Relaxed structures from a DFT study of interstitial O in GaN (P63mc)

They can include metastable forms and reference structures, such as a clean host or a free molecule. Learned potentials proposed many of the starting structures, and made any amorphous part.

A periodic cell (Ga36N36O, charge -2), relaxed in r2SCAN:
73
Lattice="9.5516 0 0 4.7758 8.2719 0 0 0 10.3689" pbc="T T T"
Ga 7.973 4.601 0.01
Ga 11.142 4.599 0.01
Ga 9.556 7.348 0.009
Ga 12.827 7.403 0.042
Ga 9.557 1.733 0.052
Ga 6.284 7.405 0.05
O 4.774 8.266 0.861
N 3.187 1.836 1.94
N 6.377 1.833 1.941
N 4.778 4.603 1.942
N 7.97 4.597 1.967
N 11.139 4.596 1.965
N 9.553 7.343 1.965
N 9.559 1.994 2.076
N 6.512 7.274 2.074
N 12.596 7.27 2.069
Ga 1.551 0.89 2.538
Ga 8.02 0.884 2.527
Ga 4.779 6.503 2.525
Ga 4.781 0.908 2.571
Ga 3.179 3.682 2.571
Ga 6.378 3.68 2.571
Ga 9.555 3.739 2.655
Ga 8.021 6.399 2.655
Ga 11.087 6.398 2.653
N 1.603 0.923 4.533
N 4.784 0.908 4.531
N 7.968 0.92 4.526
N 3.179 3.686 4.53
N 6.384 3.684 4.53
N 4.783 6.439 4.524
N 9.557 3.711 4.606
N 7.994 6.418 4.605
N 11.122 6.419 4.604
Ga 3.193 1.842 5.149
Ga 6.377 1.839 5.145
Ga 4.782 4.601 5.144
Ga 12.739 7.353 5.149
Ga 9.559 1.843 5.151
Ga 7.963 4.595 5.237
Ga 11.152 4.597 5.236
Ga 6.378 7.354 5.151
Ga 9.558 7.357 5.235
N 3.202 1.845 7.093
N 6.352 1.846 7.089
N 9.553 1.839 7.104
N 4.778 4.573 7.088
N 6.374 7.348 7.103
N 12.731 7.346 7.101
N 7.96 4.591 7.178
N 11.147 4.59 7.177
N 9.552 7.353 7.176
Ga 1.605 0.923 7.737
Ga 7.948 0.923 7.732
Ga 4.777 6.416 7.73
Ga 4.778 0.927 7.779
Ga 3.195 3.669 7.78
Ga 6.36 3.669 7.78
Ga 9.553 3.653 7.819
Ga 7.944 6.441 7.818
Ga 11.159 6.44 7.815
N 1.683 0.968 9.63
N 7.879 0.97 9.622
N 4.782 6.334 9.62
N 4.782 0.921 9.727
N 3.19 3.679 9.728
N 6.374 3.678 9.728
N 9.558 3.652 9.757
N 7.947 6.447 9.756
N 11.163 6.444 9.754
Ga 3.196 1.844 10.35
Ga 6.369 1.842 10.35
Ga 4.782 4.592 10.351

A periodic cell (Ga36N36O), relaxed in r2SCAN:
73
Lattice="9.5516 0 0 4.7758 8.2719 0 0 0 10.3689" pbc="T T T"
Ga 3.195 1.846 0.008
Ga 6.409 1.825 0.007
Ga 4.794 4.604 0.016
Ga 7.987 4.586 0.013
Ga 11.156 4.6 0.006
Ga 6.376 7.37 0.011
Ga 9.562 7.359 0.011
Ga 12.748 7.391 0.003
O 8.982 1.576 1.239
N 3.199 1.843 1.959
N 6.347 1.83 1.972
N 4.792 4.603 1.963
N 7.983 4.588 1.969
N 11.161 4.608 1.959
N 12.728 7.343 1.968
N 6.375 7.369 1.966
N 9.551 7.35 1.962
N 9.654 1.9 2.482
Ga 4.771 0.917 2.595
Ga 3.197 3.682 2.596
Ga 6.379 3.67 2.592
Ga 4.779 6.442 2.593
Ga 7.963 6.432 2.595
Ga 11.145 6.434 2.592
Ga 1.69 0.89 2.69
Ga 7.87 0.867 2.688
Ga 9.583 3.78 2.703
N 4.775 0.918 4.545
N 3.2 3.686 4.55
N 6.378 3.686 4.544
N 4.788 6.439 4.545
N 7.967 6.44 4.548
N 11.145 6.438 4.542
N 1.636 0.912 4.634
N 7.929 0.904 4.633
N 9.568 3.725 4.644
Ga 9.557 1.844 5.159
Ga 3.216 1.856 5.21
Ga 6.341 1.857 5.192
Ga 4.791 4.604 5.195
Ga 7.95 4.616 5.207
Ga 11.178 4.619 5.212
Ga 6.379 7.339 5.206
Ga 12.739 7.324 5.192
Ga 9.559 7.357 5.194
N 9.555 1.839 7.149
N 3.208 1.853 7.149
N 6.334 1.861 7.12
N 7.945 4.609 7.148
N 11.173 4.609 7.149
N 6.374 7.332 7.148
N 12.74 7.309 7.121
N 4.786 4.597 7.152
N 9.557 7.353 7.153
Ga 7.911 0.889 7.648
Ga 1.631 0.903 7.714
Ga 9.56 3.719 7.709
Ga 4.782 0.921 7.805
Ga 3.198 3.683 7.8
Ga 6.371 3.675 7.802
Ga 4.778 6.431 7.799
Ga 7.966 6.434 7.807
Ga 11.15 6.436 7.807
N 7.889 0.875 9.553
N 1.642 0.91 9.673
N 3.201 3.685 9.749
N 9.575 3.725 9.664
N 4.787 6.446 9.749
N 4.785 0.926 9.751
N 6.387 3.676 9.753
N 7.967 6.435 9.755
N 11.155 6.438 9.753
Ga 9.539 1.83 9.898

A periodic cell (Ga36N36O, charge +2), relaxed in r2SCAN:
73
Lattice="9.5516 0 0 4.7758 8.2719 0 0 0 10.3689" pbc="T T T"
O 10.014 1.451 1.476
N 3.234 1.843 1.928
N 6.302 1.86 1.933
N 4.768 4.613 1.948
N 7.943 4.595 1.937
N 6.408 7.293 1.931
N 9.569 7.34 1.948
N 11.148 4.585 1.95
N 12.746 7.372 1.95
N 9.157 2.057 2.29
Ga 4.785 0.906 2.59
Ga 3.196 3.676 2.592
Ga 6.345 3.685 2.59
Ga 4.779 6.44 2.594
Ga 8.001 6.416 2.598
Ga 11.166 6.427 2.587
Ga 1.878 0.765 2.654
Ga 7.729 0.849 2.683
Ga 9.562 3.878 2.721
N 1.594 0.922 4.53
N 4.776 0.916 4.537
N 3.188 3.682 4.536
N 6.369 3.686 4.537
N 4.78 6.439 4.537
N 7.97 6.442 4.536
N 11.155 6.439 4.535
N 7.933 0.918 4.603
N 9.555 3.722 4.628
Ga 3.206 1.858 5.182
Ga 6.338 1.864 5.202
Ga 9.546 1.852 5.169
Ga 4.778 4.601 5.186
Ga 7.934 4.617 5.211
Ga 11.177 4.619 5.211
Ga 6.369 7.333 5.182
Ga 12.743 7.331 5.199
Ga 9.566 7.352 5.191
N 3.207 1.841 7.116
N 6.36 1.845 7.136
N 9.562 1.827 7.138
N 4.779 4.592 7.135
N 7.951 4.594 7.143
N 11.164 4.599 7.146
N 6.38 7.322 7.115
N 9.565 7.342 7.137
N 12.743 7.335 7.137
Ga 1.636 0.884 7.683
Ga 7.934 0.899 7.72
Ga 9.559 3.699 7.722
Ga 4.78 0.905 7.771
Ga 3.196 3.672 7.779
Ga 6.363 3.677 7.784
Ga 4.784 6.423 7.775
Ga 7.975 6.426 7.777
Ga 11.152 6.429 7.793
N 1.683 0.87 9.626
N 4.799 0.907 9.717
N 7.957 0.912 9.688
N 3.198 3.671 9.73
N 6.377 3.675 9.733
N 9.572 3.674 9.696
N 4.793 6.438 9.73
N 7.994 6.412 9.725
N 11.168 6.426 9.743
Ga 9.608 1.798 9.942
Ga 3.217 1.835 10.338
Ga 7.977 4.576 10.344
Ga 6.402 7.329 10.332
Ga 6.377 1.84 10.35
Ga 4.786 4.598 10.366
Ga 11.159 4.584 10.359
Ga 9.575 7.345 10.359
Ga 12.758 7.359 10.36

A periodic cell (Ga36N36O, charge +2, atomic moments summing to 1.6 μB), relaxed in r2SCAN:
73
Lattice="9.5516 0 0 4.7758 8.2719 0 0 0 10.3689" pbc="T T T"
Ga 4.788 4.598 0
O 10.014 1.501 1.48
N 3.233 1.837 1.925
N 6.331 1.851 1.94
N 4.764 4.602 1.948
N 7.936 4.616 1.936
N 11.144 4.579 1.946
N 6.4 7.297 1.926
N 9.569 7.342 1.948
N 12.744 7.361 1.952
N 9.148 2.067 2.306
Ga 1.862 0.757 2.642
Ga 4.785 0.906 2.586
Ga 3.191 3.67 2.588
Ga 6.347 3.689 2.59
Ga 4.783 6.43 2.588
Ga 7.979 6.423 2.589
Ga 11.159 6.422 2.586
Ga 7.724 0.818 2.719
Ga 9.531 3.921 2.712
N 1.591 0.922 4.523
N 4.779 0.916 4.531
N 3.19 3.679 4.532
N 6.372 3.681 4.538
N 4.78 6.433 4.533
N 7.971 6.441 4.532
N 11.154 6.433 4.535
N 7.928 0.903 4.618
N 9.555 3.72 4.613
Ga 9.547 1.849 5.173
Ga 3.205 1.856 5.177
Ga 6.34 1.861 5.212
Ga 4.782 4.598 5.186
Ga 7.937 4.616 5.212
Ga 11.183 4.613 5.21
Ga 6.369 7.333 5.178
Ga 12.747 7.321 5.21
Ga 9.566 7.353 5.189
N 3.211 1.839 7.107
N 6.361 1.844 7.141
N 9.565 1.827 7.138
N 4.781 4.59 7.133
N 7.951 4.593 7.143
N 11.166 4.597 7.142
N 6.379 7.321 7.106
N 9.566 7.344 7.134
N 12.744 7.33 7.142
Ga 1.643 0.882 7.685
Ga 7.937 0.896 7.726
Ga 9.558 3.699 7.725
Ga 4.781 0.906 7.776
Ga 3.197 3.667 7.777
Ga 6.363 3.675 7.79
Ga 4.785 6.42 7.778
Ga 7.971 6.427 7.775
Ga 11.149 6.426 7.795
N 1.684 0.87 9.618
N 4.808 0.91 9.721
N 7.967 0.914 9.693
N 3.199 3.67 9.727
N 6.38 3.677 9.736
N 9.568 3.682 9.695
N 4.795 6.436 9.728
N 7.993 6.419 9.719
N 11.168 6.429 9.742
Ga 9.62 1.806 9.946
Ga 3.217 1.831 10.333
Ga 6.4 7.337 10.334
Ga 6.388 1.842 10.352
Ga 7.975 4.588 10.352
Ga 11.161 4.586 10.355
Ga 9.574 7.349 10.361
Ga 12.761 7.36 10.359

A periodic cell (Ga36N36O, charge -1, atomic moments summing to 0.9 μB), relaxed in r2SCAN:
73
Lattice="9.5516 0 0 4.7758 8.2719 0 0 0 10.3689" pbc="T T T"
Ga 6.393 1.828 -0.001
Ga 7.974 4.591 0.007
Ga 11.145 4.592 0.009
Ga 9.562 7.349 0.008
Ga 12.81 7.332 0.038
Ga 9.605 1.761 0.058
O 4.868 8.173 0.864
N 3.182 1.852 1.94
N 4.771 4.62 1.931
N 6.366 1.845 1.951
N 7.949 4.614 1.963
N 11.128 4.604 1.966
N 12.585 7.306 2.049
N 9.527 7.357 1.963
N 9.54 1.969 2.055
N 6.441 7.341 2.06
Ga 4.772 0.925 2.58
Ga 7.974 0.91 2.578
Ga 1.569 0.955 2.593
Ga 3.177 3.696 2.573
Ga 6.359 3.688 2.578
Ga 9.541 3.732 2.643
Ga 7.993 6.416 2.626
Ga 11.075 6.413 2.645
Ga 4.735 6.486 2.56
N 4.783 0.92 4.536
N 7.963 0.925 4.547
N 3.178 3.689 4.527
N 6.376 3.681 4.532
N 4.769 6.443 4.538
N 1.597 0.939 4.554
N 9.549 3.707 4.59
N 7.967 6.436 4.569
N 11.116 6.427 4.593
Ga 4.778 4.598 5.149
Ga 6.375 1.842 5.176
Ga 3.197 1.852 5.164
Ga 9.549 1.852 5.18
Ga 7.955 4.603 5.211
Ga 11.145 4.599 5.218
Ga 6.363 7.364 5.162
Ga 9.547 7.365 5.215
Ga 12.725 7.357 5.17
N 3.214 1.844 7.101
N 6.376 1.83 7.126
N 9.555 1.839 7.128
N 4.784 4.56 7.087
N 6.372 7.349 7.109
N 12.731 7.343 7.118
N 7.963 4.592 7.157
N 11.148 4.588 7.162
N 9.552 7.349 7.159
Ga 1.616 0.93 7.731
Ga 4.775 6.399 7.712
Ga 4.786 0.919 7.78
Ga 7.972 0.906 7.768
Ga 3.195 3.669 7.773
Ga 6.371 3.665 7.774
Ga 9.556 3.661 7.812
Ga 7.951 6.435 7.79
Ga 11.154 6.431 7.803
N 1.696 0.967 9.629
N 4.786 6.317 9.601
N 4.806 0.915 9.73
N 7.949 0.923 9.698
N 3.192 3.675 9.723
N 6.39 3.657 9.725
N 7.965 6.434 9.739
N 11.158 6.433 9.748
N 9.561 3.655 9.754
Ga 3.215 1.845 10.345
Ga 4.79 4.574 10.337
Ga 6.329 7.378 10.31

A periodic cell (Ga36N36O, charge +1, atomic moments summing to 0.8 μB), relaxed in r2SCAN:
73
Lattice="9.5516 0 0 4.7758 8.2719 0 0 0 10.3689" pbc="T T T"
Ga 3.183 1.843 0
Ga 4.783 4.599 0.008
Ga 7.964 4.588 0.004
Ga 11.148 4.593 0
Ga 6.364 7.359 0.004
Ga 9.552 7.354 0.004
O 9.041 1.559 1.469
N 6.316 1.843 1.939
N 12.717 7.305 1.94
N 3.228 1.853 1.953
N 4.796 4.605 1.957
N 7.973 4.588 1.964
N 11.181 4.625 1.952
N 9.546 7.348 1.96
N 6.369 7.364 1.963
N 9.957 2.073 2.316
Ga 7.708 0.774 2.64
Ga 4.766 0.913 2.597
Ga 3.208 3.689 2.599
Ga 6.372 3.675 2.598
Ga 4.778 6.435 2.599
Ga 7.955 6.429 2.597
Ga 11.134 6.428 2.596
Ga 1.806 0.834 2.718
Ga 9.588 3.905 2.722
N 4.793 0.921 4.544
N 7.981 0.932 4.527
N 3.197 3.685 4.549
N 6.381 3.687 4.543
N 4.791 6.441 4.544
N 7.969 6.44 4.547
N 11.154 6.449 4.544
N 1.642 0.907 4.631
N 9.566 3.729 4.634
Ga 3.228 1.861 5.218
Ga 6.367 1.86 5.183
Ga 9.582 1.857 5.177
Ga 4.788 4.603 5.193
Ga 7.947 4.619 5.219
Ga 11.185 4.625 5.219
Ga 6.381 7.332 5.219
Ga 12.754 7.343 5.183
Ga 9.559 7.358 5.196
N 6.348 1.848 7.115
N 9.546 1.834 7.149
N 4.776 4.594 7.144
N 9.547 7.349 7.145
N 12.735 7.328 7.115
N 3.196 1.848 7.153
N 7.946 4.605 7.156
N 11.16 4.601 7.154
N 6.37 7.335 7.156
Ga 1.618 0.903 7.736
Ga 7.915 0.892 7.692
Ga 9.552 3.706 7.735
Ga 4.775 0.914 7.785
Ga 3.192 3.68 7.799
Ga 6.362 3.676 7.787
Ga 4.774 6.428 7.786
Ga 7.961 6.433 7.807
Ga 11.139 6.435 7.786
N 7.884 0.875 9.622
N 1.601 0.915 9.708
N 4.764 0.916 9.732
N 3.189 3.679 9.748
N 6.373 3.675 9.739
N 9.553 3.687 9.706
N 4.777 6.439 9.738
N 11.134 6.425 9.732
N 7.957 6.432 9.756
Ga 9.5 1.808 9.979
Ga 6.356 1.835 10.348
Ga 12.727 7.344 10.348

A periodic cell (Ga36N36O, charge +1, atomic moments summing to 0.7 μB), relaxed in r2SCAN:
73
Lattice="9.5516 0 0 4.7758 8.2719 0 0 0 10.3689" pbc="T T T"
Ga 3.172 1.841 0.002
Ga 6.349 1.843 0.019
Ga 9.542 1.847 0.005
Ga 7.952 4.6 0.004
Ga 11.119 4.596 0.019
Ga 9.536 7.362 0.002
N 6.43 7.399 1.844
N 3.182 1.853 1.947
N 4.759 4.593 1.922
N 9.553 7.362 1.947
N 12.714 7.358 1.921
N 6.356 1.843 1.97
N 9.538 1.837 1.957
N 7.941 4.599 1.957
N 11.124 4.595 1.969
Ga 4.818 6.472 2.288
Ga 1.592 0.932 2.562
Ga 4.761 0.923 2.587
Ga 7.949 0.913 2.577
Ga 3.169 3.685 2.586
Ga 6.346 3.688 2.58
Ga 9.53 3.675 2.597
Ga 7.962 6.443 2.562
Ga 11.132 6.434 2.584
N 5.176 6.669 4.169
N 4.765 0.925 4.546
N 7.946 0.901 4.544
N 1.589 0.96 4.521
N 3.12 3.627 4.541
N 6.332 3.694 4.546
N 9.512 3.667 4.547
N 7.983 6.428 4.521
N 11.057 6.425 4.538
O 4.184 6.108 4.892
Ga 3.163 1.824 5.186
Ga 6.356 1.845 5.181
Ga 9.539 1.837 5.187
Ga 7.94 4.603 5.187
Ga 11.102 4.588 5.187
Ga 9.515 7.36 5.185
Ga 6.549 7.468 5.223
Ga 4.706 4.297 5.326
Ga 12.43 7.464 5.323
N 3.157 1.83 7.134
N 6.344 1.84 7.132
N 9.52 1.835 7.131
N 7.93 4.588 7.132
N 11.116 4.596 7.138
N 6.334 7.346 7.123
N 9.517 7.355 7.133
N 4.748 4.549 7.207
N 12.668 7.377 7.205
Ga 4.73 6.425 7.748
Ga 1.558 0.93 7.772
Ga 4.751 0.919 7.781
Ga 7.933 0.95 7.816
Ga 3.125 3.655 7.816
Ga 6.366 3.662 7.815
Ga 9.524 3.674 7.778
Ga 7.94 6.418 7.772
Ga 11.082 6.418 7.816
N 1.578 0.945 9.704
N 4.764 0.926 9.728
N 7.943 0.939 9.748
N 3.155 3.679 9.746
N 6.364 3.675 9.747
N 9.537 3.679 9.73
N 4.765 6.442 9.711
N 7.964 6.428 9.705
N 11.118 6.428 9.745
Ga 4.759 4.587 10.329
Ga 6.388 7.377 10.284
Ga 12.706 7.365 10.328

A periodic cell (Ga36N36O), relaxed in r2SCAN:
73
Lattice="9.5516 0 0 4.7758 8.2719 0 0 0 10.3689" pbc="T T T"
Ga 3.201 1.839 0.003
Ga 9.543 1.834 0.003
Ga 7.981 4.604 -0.001
Ga 6.354 7.352 0.005
O 13.012 7.964 1.225
N 6.392 1.835 1.947
N 4.804 4.58 1.942
N 11.168 4.596 1.94
N 9.578 7.349 1.944
N 3.204 1.829 1.95
N 9.582 1.888 1.968
N 7.981 4.605 1.95
N 6.37 7.341 1.962
N 12.769 7.251 2.479
Ga 1.598 0.921 2.58
Ga 4.8 0.918 2.581
Ga 3.204 3.671 2.58
Ga 6.395 3.672 2.573
Ga 9.58 3.7 2.588
Ga 7.977 6.441 2.583
Ga 7.987 1.021 2.672
Ga 4.876 6.354 2.708
Ga 11.094 6.383 2.656
N 1.621 0.922 4.532
N 4.799 0.924 4.531
N 3.21 3.677 4.534
N 6.399 3.687 4.524
N 9.582 3.704 4.537
N 7.99 6.441 4.536
N 7.994 0.974 4.622
N 4.842 6.406 4.646
N 11.151 6.427 4.603
Ga 12.77 7.366 5.146
Ga 3.207 1.84 5.178
Ga 6.372 1.863 5.176
Ga 9.609 1.875 5.179
Ga 4.807 4.562 5.199
Ga 7.985 4.605 5.182
Ga 11.174 4.589 5.194
Ga 6.421 7.369 5.198
Ga 9.564 7.366 5.189
N 3.197 1.834 7.136
N 6.352 1.861 7.106
N 9.608 1.866 7.109
N 4.794 4.563 7.132
N 7.975 4.599 7.139
N 11.167 4.579 7.135
N 6.409 7.369 7.135
N 9.553 7.364 7.134
N 12.756 7.357 7.133
Ga 7.981 0.983 7.638
Ga 4.83 6.41 7.686
Ga 11.133 6.419 7.705
Ga 1.608 0.924 7.79
Ga 4.791 0.927 7.776
Ga 3.203 3.667 7.782
Ga 6.387 3.674 7.791
Ga 9.57 3.681 7.786
Ga 7.976 6.436 7.794
N 7.977 1.024 9.545
N 4.831 6.402 9.631
N 1.601 0.923 9.745
N 4.798 0.925 9.728
N 3.203 3.677 9.732
N 6.388 3.683 9.737
N 9.574 3.688 9.734
N 7.974 6.448 9.742
N 11.139 6.424 9.671
Ga 12.762 7.389 9.886
Ga 6.412 1.831 10.349
Ga 4.793 4.604 10.355
Ga 11.166 4.602 10.36
Ga 9.576 7.361 10.361

A periodic cell (Ga36N36O), relaxed in r2SCAN:
73
Lattice="9.5516 0 0 4.7758 8.2719 0 0 0 10.3689" pbc="T T T"
Ga 3.231 1.897 0.023
Ga 6.261 1.861 0.011
Ga 9.21 1.991 0.116
N 4.768 4.606 1.944
N 11.129 4.612 1.949
N 6.367 7.366 1.926
N 9.545 7.364 1.933
N 12.733 7.372 1.94
N 3.167 1.866 1.957
N 6.338 1.856 1.961
N 9.505 1.878 1.998
N 7.948 4.601 1.951
Ga 1.569 0.934 2.56
Ga 4.759 0.922 2.587
Ga 7.92 0.921 2.616
Ga 3.173 3.708 2.589
Ga 6.353 3.69 2.597
Ga 9.543 3.716 2.627
Ga 4.766 6.448 2.574
Ga 7.961 6.445 2.579
Ga 11.141 6.454 2.581
N 1.598 0.93 4.516
N 4.786 0.923 4.526
N 3.186 3.708 4.527
N 6.37 3.688 4.543
N 4.776 6.446 4.524
N 7.972 6.437 4.525
N 11.152 6.451 4.538
N 7.961 0.93 4.555
N 9.56 3.695 4.562
Ga 3.204 1.865 5.129
Ga 6.374 7.351 5.143
Ga 6.368 1.85 5.187
Ga 9.558 1.848 5.178
Ga 4.78 4.612 5.181
Ga 7.96 4.604 5.187
Ga 11.152 4.617 5.19
Ga 9.557 7.363 5.179
Ga 12.744 7.365 5.192
N 6.386 1.845 7.128
N 9.594 1.83 7.13
N 3.242 1.879 7.055
N 4.782 4.609 7.128
N 7.971 4.582 7.131
N 11.149 4.607 7.139
N 6.385 7.323 7.084
N 9.558 7.36 7.129
N 12.748 7.366 7.145
Ga 1.686 0.902 7.634
Ga 4.788 0.933 7.759
Ga 7.983 0.934 7.797
Ga 3.193 3.686 7.759
Ga 6.368 3.679 7.768
Ga 9.567 3.665 7.766
Ga 4.79 6.447 7.776
Ga 7.973 6.423 7.762
Ga 11.152 6.446 7.778
N 2.064 0.707 9.523
O 0.58 0.667 9.67
N 4.747 0.919 9.709
N 7.768 0.942 9.734
N 3.176 3.695 9.717
N 6.354 3.684 9.726
N 9.549 3.69 9.724
N 4.778 6.395 9.725
N 8.011 6.365 9.706
N 11.152 6.436 9.727
Ga 9.554 7.356 10.344
Ga 12.753 7.38 10.348
Ga 4.764 4.599 10.361
Ga 7.948 4.594 10.366
Ga 11.139 4.609 10.366
Ga 6.418 7.245 10.355

A periodic cell (Ga70N70O, charge -2), relaxed in r2SCAN:
141
Lattice="9.5516 5.5146 -5.1844 3.1839 11.0292 5.1844 11.1435 -2.7573 5.1844" pbc="T T T"
O 9.545 5.508 -4.329
N 7.802 4.505 -3.102
N 11.294 4.51 -3.1
N 9.552 7.524 -3.1
Ga 9.549 3.74 -2.637
Ga 8.012 6.399 -2.635
Ga 11.093 6.404 -2.631
Ga 6.279 3.625 -2.526
N 1.69 0.973 -0.73
N 12.759 3.648 -0.575
N 6.335 3.656 -0.574
N 9.548 3.675 -0.639
N 15.903 3.672 -0.636
N 7.958 6.429 -0.638
N 11.138 6.429 -0.636
N 14.32 6.425 -0.628
N 9.541 9.223 -0.575
N 12.727 9.186 -0.628
N 11.133 11.933 -0.636
Ga 3.203 1.847 -0.009
Ga 6.371 1.823 0.027
Ga 9.558 1.847 -0.004
Ga 12.743 1.815 0.025
Ga 4.765 4.604 0.027
Ga 7.953 4.591 -0.016
Ga 11.143 4.588 -0.02
Ga 14.332 4.587 0.022
Ga 17.5 4.603 -0.017
Ga 12.719 7.342 -0.007
Ga 6.379 7.352 -0.004
Ga 9.546 7.354 -0.02
Ga 15.914 7.354 -0.003
Ga 7.945 10.126 0.025
Ga 11.139 10.117 0.022
Ga 14.327 10.104 -0.003
Ga 12.737 12.851 -0.017
N 11.145 4.593 1.949
N 17.521 4.592 1.941
N 9.551 7.355 1.949
N 17.515 10.112 1.948
N 12.738 12.877 1.941
N 4.811 -0.93 1.966
N 3.177 1.834 1.952
N 6.362 1.832 1.975
N 9.552 1.834 1.956
N 12.715 1.824 1.971
N 15.878 1.832 1.964
N 1.6 4.629 1.966
N 4.768 4.593 1.976
N 7.958 4.594 1.956
N 14.334 4.592 1.972
N 6.365 7.354 1.956
N 12.735 7.352 1.95
N 15.92 7.352 1.95
N 19.091 7.391 1.959
N 7.938 10.099 1.971
N 11.145 10.117 1.972
N 14.328 10.111 1.951
N 9.526 12.834 1.963
N 15.947 12.837 1.959
Ga 4.759 0.908 2.597
Ga 7.96 0.916 2.596
Ga 11.131 0.894 2.624
Ga 14.305 0.913 2.606
Ga 3.166 3.666 2.597
Ga 6.366 3.675 2.593
Ga 9.554 3.673 2.589
Ga 12.732 3.667 2.59
Ga 15.942 3.668 2.591
Ga 4.774 6.435 2.597
Ga 7.959 6.436 2.589
Ga 11.139 6.43 2.58
Ga 14.329 6.433 2.587
Ga 17.525 6.424 2.583
Ga 6.341 9.192 2.623
Ga 9.542 9.192 2.59
Ga 12.736 9.192 2.587
Ga 15.923 9.193 2.585
Ga 19.107 9.209 2.594
Ga 7.944 11.931 2.606
Ga 17.53 11.942 2.594
Ga 11.148 11.972 2.591
Ga 14.326 11.965 2.583
Ga 20.691 6.527 2.658
Ga 16 14.655 2.659
N 9.455 -1.785 4.443
N 3.184 9.078 4.442
N 7.948 0.939 4.547
N 6.369 3.675 4.55
N 9.556 3.674 4.547
N 12.73 3.666 4.542
N 15.933 3.675 4.544
N 4.789 6.411 4.547
N 7.962 6.436 4.547
N 11.142 6.43 4.533
N 14.328 6.429 4.533
N 17.516 6.434 4.538
N 9.542 9.188 4.542
N 12.734 9.19 4.533
N 15.925 9.192 4.532
N 19.11 9.198 4.544
N 14.332 11.949 4.537
N 17.522 11.948 4.544
N 11.151 11.958 4.543
N 11.137 0.887 4.567
N 14.332 0.941 4.557
N 6.339 9.198 4.567
N 7.983 11.938 4.557
N 20.719 11.96 4.561
Ga 11.141 -1.033 5.247
Ga 9.562 1.822 5.19
Ga 12.714 1.817 5.197
Ga 7.964 4.596 5.18
Ga 11.148 4.595 5.186
Ga 14.33 4.582 5.16
Ga 15.921 7.349 5.17
Ga 6.361 7.369 5.19
Ga 9.555 7.354 5.186
Ga 12.734 7.351 5.168
Ga 7.933 10.1 5.197
Ga 11.134 10.117 5.16
Ga 14.326 10.112 5.17
Ga 17.522 10.115 5.174
Ga 20.703 10.132 5.196
Ga 4.679 10.163 5.246
Ga 19.126 12.861 5.196
Ga 22.378 12.919 5.241
N 11.151 4.609 7.14
N 14.338 4.58 7.096
N 9.568 7.351 7.14
N 12.738 7.353 7.103
N 15.921 7.354 7.107
N 11.136 10.126 7.097
N 14.33 10.11 7.107
N 17.528 10.119 7.111
Ga 14.33 6.42 7.74
Ga 12.726 9.2 7.741
Ga 15.933 9.199 7.749
Ga 12.751 3.697 7.781
Ga 11.169 6.448 7.802
Ga 9.579 9.193 7.781
